Relaxed structures: AgInTe2

The crystal structure of AgInTe2 was changed from I-42d to P-4m2 or R3m. The composition was held, and the atoms and the lattice relaxed within each structure's symmetry.

AgInTe2 (I-42d), relaxed in revTPSS (VASP):
{"group": "I-42d", "cell": {"a": 6.492, "c": 12.829}, "sites": [["Ag", "4a", 0, 0, 0], ["In", "4b", 0, 0, 0.5], ["Te", "8d", 0.2437, 0.75, 0.125]]}

AgInTe2 (P-4m2), relaxed in revTPSS (VASP):
{"group": "P-4m2", "cell": {"a": 4.549, "c": 6.531}, "sites": [["Ag", "1a", 0, 0, 0], ["In", "1c", 0.5, 0.5, 0.5], ["Te", "2g", 0, 0.5, 0.2407]]}

AgInTe2 (R3m), relaxed in revTPSS (VASP):
{"group": "R3m", "cell": {"a": 4.611, "c": 22.081}, "sites": [["Ag", "3a", 0, 0, 0.9989], ["In", "3a", 0, 0, 0.5188], ["Te", "3a", 0, 0, 0.1303], ["Te", "3a", 0, 0, 0.6425]]}
